Relaxed structures: FeCo9Ni2

In FeCo9Ni2, every Ni atom was replaced by Pd or Pt. Each began in the structure of FeCo9Ni2, and the atoms and the lattice relaxed within its symmetry.

FeCo9Ni2 (P3m1), spin-polarized, relaxed in r2SCAN:
{"group": "P3m1", "cell": {"a": 2.472, "c": 24.263}, "sites": [["Co", "1b", "1/3", "2/3", 0.0407], ["Co", "1b", "1/3", "2/3", 0.2053], ["Co", "1b", "1/3", "2/3", 0.5429], ["Co", "1b", "1/3", "2/3", 0.709], ["Co", "1b", "1/3", "2/3", 0.8758], ["Co", "1c", "2/3", "1/3", 0.1239], ["Co", "1c", "2/3", "1/3", 0.4619], ["Co", "1c", "2/3", "1/3", 0.6283], ["Co", "1c", "2/3", "1/3", 0.9574], ["Fe", "1b", "1/3", "2/3", 0.3737], ["Ni", "1c", "2/3", "1/3", 0.2887], ["Ni", "1c", "2/3", "1/3", 0.7925]]}

FeCo9Ni2 (P3m1), spin-polarized, relaxed in HSE06:
{"group": "P3m1", "cell": {"a": 2.595, "c": 24.519}, "sites": [["Co", "1b", "1/3", "2/3", 0.041], ["Co", "1b", "1/3", "2/3", 0.2065], ["Co", "1b", "1/3", "2/3", 0.542], ["Co", "1b", "1/3", "2/3", 0.7077], ["Co", "1b", "1/3", "2/3", 0.8736], ["Co", "1c", "2/3", "1/3", 0.1265], ["Co", "1c", "2/3", "1/3", 0.4619], ["Co", "1c", "2/3", "1/3", 0.6279], ["Co", "1c", "2/3", "1/3", 0.9573], ["Fe", "1b", "1/3", "2/3", 0.3744], ["Ni", "1c", "2/3", "1/3", 0.29], ["Ni", "1c", "2/3", "1/3", 0.7911]]}

FeCo9Ni2 (P3m1), spin-polarized, relaxed in HSE03:
{"group": "P3m1", "cell": {"a": 2.594, "c": 24.513}, "sites": [["Co", "1b", "1/3", "2/3", 0.0408], ["Co", "1b", "1/3", "2/3", 0.2065], ["Co", "1b", "1/3", "2/3", 0.5419], ["Co", "1b", "1/3", "2/3", 0.7078], ["Co", "1b", "1/3", "2/3", 0.8738], ["Co", "1c", "2/3", "1/3", 0.1267], ["Co", "1c", "2/3", "1/3", 0.4618], ["Co", "1c", "2/3", "1/3", 0.6279], ["Co", "1c", "2/3", "1/3", 0.9572], ["Fe", "1b", "1/3", "2/3", 0.3743], ["Ni", "1c", "2/3", "1/3", 0.2902], ["Ni", "1c", "2/3", "1/3", 0.7912]]}

FeCo9Pd2 (P3m1), spin-polarized, relaxed in r2SCAN:
{"group": "P3m1", "cell": {"a": 2.558, "c": 24.672}, "sites": [["Co", "1b", "1/3", "2/3", 0.0405], ["Co", "1b", "1/3", "2/3", 0.1988], ["Co", "1b", "1/3", "2/3", 0.5427], ["Co", "1b", "1/3", "2/3", 0.7034], ["Co", "1b", "1/3", "2/3", 0.882], ["Co", "1c", "2/3", "1/3", 0.1211], ["Co", "1c", "2/3", "1/3", 0.4648], ["Co", "1c", "2/3", "1/3", 0.6259], ["Co", "1c", "2/3", "1/3", 0.9602], ["Fe", "1b", "1/3", "2/3", 0.3792], ["Pd", "1c", "2/3", "1/3", 0.2886], ["Pd", "1c", "2/3", "1/3", 0.7928]]}

FeCo9Pd2 (P3m1), spin-polarized, relaxed in HSE06:
{"group": "P3m1", "cell": {"a": 2.686, "c": 24.713}, "sites": [["Co", "1b", "1/3", "2/3", 0.0385], ["Co", "1b", "1/3", "2/3", 0.2006], ["Co", "1b", "1/3", "2/3", 0.542], ["Co", "1b", "1/3", "2/3", 0.7039], ["Co", "1b", "1/3", "2/3", 0.8802], ["Co", "1c", "2/3", "1/3", 0.1233], ["Co", "1c", "2/3", "1/3", 0.4642], ["Co", "1c", "2/3", "1/3", 0.6265], ["Co", "1c", "2/3", "1/3", 0.9602], ["Fe", "1b", "1/3", "2/3", 0.3783], ["Pd", "1c", "2/3", "1/3", 0.2902], ["Pd", "1c", "2/3", "1/3", 0.7921]]}

FeCo9Pd2 (P3m1), spin-polarized, relaxed in HSE03:
{"group": "P3m1", "cell": {"a": 2.682, "c": 24.728}, "sites": [["Co", "1b", "1/3", "2/3", 0.0384], ["Co", "1b", "1/3", "2/3", 0.2005], ["Co", "1b", "1/3", "2/3", 0.542], ["Co", "1b", "1/3", "2/3", 0.7038], ["Co", "1b", "1/3", "2/3", 0.8803], ["Co", "1c", "2/3", "1/3", 0.1232], ["Co", "1c", "2/3", "1/3", 0.4643], ["Co", "1c", "2/3", "1/3", 0.6265], ["Co", "1c", "2/3", "1/3", 0.9603], ["Fe", "1b", "1/3", "2/3", 0.3784], ["Pd", "1c", "2/3", "1/3", 0.2903], ["Pd", "1c", "2/3", "1/3", 0.792]]}

FeCo9Pt2 (P3m1), spin-polarized, relaxed in r2SCAN:
{"group": "P3m1", "cell": {"a": 2.579, "c": 24.689}, "sites": [["Co", "1b", "1/3", "2/3", 0.0405], ["Co", "1b", "1/3", "2/3", 0.1979], ["Co", "1b", "1/3", "2/3", 0.5427], ["Co", "1b", "1/3", "2/3", 0.7026], ["Co", "1b", "1/3", "2/3", 0.8829], ["Co", "1c", "2/3", "1/3", 0.1206], ["Co", "1c", "2/3", "1/3", 0.4653], ["Co", "1c", "2/3", "1/3", 0.6255], ["Co", "1c", "2/3", "1/3", 0.9607], ["Fe", "1b", "1/3", "2/3", 0.3801], ["Pt", "1c", "2/3", "1/3", 0.2885], ["Pt", "1c", "2/3", "1/3", 0.7928]]}

FeCo9Pd2 (P3m1), held on the lattice of FeCo9Ni2, spin-polarized, relaxed in PBEsol:
{"group": "P3m1", "cell": {"a": 2.458, "c": 23.974}, "sites": [["Co", "1b", "1/3", "2/3", 0.041], ["Co", "1b", "1/3", "2/3", 0.2001], ["Co", "1b", "1/3", "2/3", 0.5428], ["Co", "1b", "1/3", "2/3", 0.7024], ["Co", "1b", "1/3", "2/3", 0.8819], ["Co", "1c", "2/3", "1/3", 0.1213], ["Co", "1c", "2/3", "1/3", 0.4632], ["Co", "1c", "2/3", "1/3", 0.6234], ["Co", "1c", "2/3", "1/3", 0.9608], ["Fe", "1b", "1/3", "2/3", 0.3806], ["Pd", "1c", "2/3", "1/3", 0.2902], ["Pd", "1c", "2/3", "1/3", 0.7921]]}

FeCo9Pd2 (P3m1), held on the lattice of FeCo9Ni2, spin-polarized, relaxed in r2SCAN:
{"group": "P3m1", "cell": {"a": 2.472, "c": 24.261}, "sites": [["Co", "1b", "1/3", "2/3", 0.0407], ["Co", "1b", "1/3", "2/3", 0.1994], ["Co", "1b", "1/3", "2/3", 0.5429], ["Co", "1b", "1/3", "2/3", 0.7031], ["Co", "1b", "1/3", "2/3", 0.8818], ["Co", "1c", "2/3", "1/3", 0.1211], ["Co", "1c", "2/3", "1/3", 0.4644], ["Co", "1c", "2/3", "1/3", 0.6249], ["Co", "1c", "2/3", "1/3", 0.9604], ["Fe", "1b", "1/3", "2/3", 0.3797], ["Pd", "1c", "2/3", "1/3", 0.2892], ["Pd", "1c", "2/3", "1/3", 0.7925]]}
